Crystal record: Y3ScGeBiTe2 (Pm)

Y3ScGeBiTe2 was modelled from Sc4GeBiTe2 (P2/m) by replacing 75% of the Sc by Y in an ordered pattern.

r2SCAN: meta-GGA DFT, gave the structure
PBEsol: plane-wave DFT, relaxed for itself
PET-MAD-S 1.6: machine-learned potential, relaxed for itself

Computing times, on virtual CPUs of a shared AMD EPYC server
Method | k-points | One run
r2SCAN | 6×10×6 | 4.8 min on 1 CPU
PBEsol | 6×10×6 | 2.6 min on 1 CPU
PET-MAD-S 1.6 | n/a | under 1 s on 1 CPU
One run is the wall time to compute the 8-atom cell from scratch, at fixed geometry with those k-points, plus any analysis of its bands, orbitals and charges, which differs between methods.

The density of states is a broadened average over interpolated bands, and can be 20% or more from the value at the Fermi level itself.

{"space_group": "Pm (No. 6)", "abc_angstrom": [7.456, 4.286, 7.457], "angles": [90, 108.85, 90], "sites": [["Y", "1a", 0.2329, 0, 0.7574], ["Y", "1a", 0.7617, 0, 0.2363], ["Y", "1b", 0.2244, 0.5, 0.228], ["Sc", "1b", 0.7855, 0.5, 0.782], ["Ge", "1a", 0.9934, 0, 0.9932], ["Te", "1b", 0.503, 0.5, 0.9918], ["Te", "1a", 0.508, 0, 0.5081], ["Bi", "1b", 0.9911, 0.5, 0.5033]]}

Property | r2SCAN | PBEsol | PET-MAD-S 1.6
Formation energy (eV/atom) | −1.335 | −1.167 | −1.343
Volume per atom (Å³) | 28.19 | 27.03 | 28.25
Bulk modulus (GPa) | 63 | 65 | 55
Density of states within 0.4 eV of E_F (states/eV per atom) | 0.32 | 0.32 | n/a
Shear modulus (GPa) | 40 | 39 | 36

It has no band gap in r2SCAN, and the states at the Fermi level are mainly Y d and Sc d.

At 0 K, PBEsol finds no imaginary vibration at the zone centre. Its r2SCAN energy of mixing from Sc4GeBiTe2 and Y4GeBiTe2 in the P2/m structure is +16 meV/atom.